Relaxed structures: PbHg4S5

Hydrostatic pressure was applied to PbHg4S5. The atoms and the lattice relaxed at each pressure.

PbHg4S5 (I4/mmm), unstable to distortion according to a learned potential, relaxed in PBEsol (VASP):
{"group": "I4/mmm", "cell": {"a": 3.951, "c": 27.405}, "sites": [["Hg", "4e", 0, 0, 0.2015], ["Hg", "4e", 0, 0, 0.3969], ["Pb", "2a", 0, 0, 0], ["S", "2b", 0, 0, 0.5], ["S", "4e", 0, 0, 0.1035], ["S", "4e", 0, 0, 0.2986]]}

PbHg4S5 (I4/mmm), unstable to distortion according to a learned potential, relaxed in GAM (VASP):
{"group": "I4/mmm", "cell": {"a": 4.174, "c": 28.239}, "sites": [["Hg", "4e", 0, 0, 0.2016], ["Hg", "4e", 0, 0, 0.3958], ["Pb", "2a", 0, 0, 0], ["S", "2b", 0, 0, 0.5], ["S", "4e", 0, 0, 0.1047], ["S", "4e", 0, 0, 0.298]]}

PbHg4S5 (I4/mmm), at 0.5 GPa, relaxed in r2SCAN (VASP):
{"group": "I4/mmm", "cell": {"a": 4.001, "c": 27.546}, "sites": [["Hg", "4e", 0, 0, 0.2016], ["Hg", "4e", 0, 0, 0.3964], ["Pb", "2a", 0, 0, 0], ["S", "2b", 0, 0, 0.5], ["S", "4e", 0, 0, 0.1039], ["S", "4e", 0, 0, 0.2984]]}

PbHg4S5 (I4/mmm), at 0.5 GPa, relaxed in PBEsol (VASP):
{"group": "I4/mmm", "cell": {"a": 3.942, "c": 27.362}, "sites": [["Hg", "4e", 0, 0, 0.2015], ["Hg", "4e", 0, 0, 0.3969], ["Pb", "2a", 0, 0, 0], ["S", "2b", 0, 0, 0.5], ["S", "4e", 0, 0, 0.1035], ["S", "4e", 0, 0, 0.2986]]}

PbHg4S5 (I4/mmm), at 0.5 GPa, relaxed in GAM (VASP):
{"group": "I4/mmm", "cell": {"a": 4.152, "c": 28.225}, "sites": [["Hg", "4e", 0, 0, 0.2015], ["Hg", "4e", 0, 0, 0.3959], ["Pb", "2a", 0, 0, 0], ["S", "2b", 0, 0, 0.5], ["S", "4e", 0, 0, 0.1044], ["S", "4e", 0, 0, 0.2982]]}

PbHg4S5 (I4/mmm), at 1 GPa, relaxed in r2SCAN (VASP):
{"group": "I4/mmm", "cell": {"a": 3.99, "c": 27.511}, "sites": [["Hg", "4e", 0, 0, 0.2016], ["Hg", "4e", 0, 0, 0.3965], ["Pb", "2a", 0, 0, 0], ["S", "2b", 0, 0, 0.5], ["S", "4e", 0, 0, 0.1038], ["S", "4e", 0, 0, 0.2985]]}

PbHg4S5 (I4/mmm), at 1 GPa, relaxed in PBEsol (VASP):
{"group": "I4/mmm", "cell": {"a": 3.932, "c": 27.316}, "sites": [["Hg", "4e", 0, 0, 0.2015], ["Hg", "4e", 0, 0, 0.397], ["Pb", "2a", 0, 0, 0], ["S", "2b", 0, 0, 0.5], ["S", "4e", 0, 0, 0.1034], ["S", "4e", 0, 0, 0.2987]]}

PbHg4S5 (I4/mmm), at 1 GPa, relaxed in GAM (VASP):
{"group": "I4/mmm", "cell": {"a": 4.133, "c": 28.197}, "sites": [["Hg", "4e", 0, 0, 0.2015], ["Hg", "4e", 0, 0, 0.396], ["Pb", "2a", 0, 0, 0], ["S", "2b", 0, 0, 0.5], ["S", "4e", 0, 0, 0.1042], ["S", "4e", 0, 0, 0.2984]]}

PbHg4S5 (I4/mmm), at 2 GPa, relaxed in r2SCAN (VASP):
{"group": "I4/mmm", "cell": {"a": 3.969, "c": 27.439}, "sites": [["Hg", "4e", 0, 0, 0.2015], ["Hg", "4e", 0, 0, 0.3966], ["Pb", "2a", 0, 0, 0], ["S", "2b", 0, 0, 0.5], ["S", "4e", 0, 0, 0.1035], ["S", "4e", 0, 0, 0.2986]]}

PbHg4S5 (I4/mmm), at 2 GPa, relaxed in PBEsol (VASP):
{"group": "I4/mmm", "cell": {"a": 3.914, "c": 27.228}, "sites": [["Hg", "4e", 0, 0, 0.2015], ["Hg", "4e", 0, 0, 0.3971], ["Pb", "2a", 0, 0, 0], ["S", "2b", 0, 0, 0.5], ["S", "4e", 0, 0, 0.1033], ["S", "4e", 0, 0, 0.2988]]}

PbHg4S5 (I4/mmm), at 2 GPa, relaxed in GAM (VASP):
{"group": "I4/mmm", "cell": {"a": 4.1, "c": 28.116}, "sites": [["Hg", "4e", 0, 0, 0.2014], ["Hg", "4e", 0, 0, 0.3962], ["Pb", "2a", 0, 0, 0], ["S", "2b", 0, 0, 0.5], ["S", "4e", 0, 0, 0.1038], ["S", "4e", 0, 0, 0.2986]]}
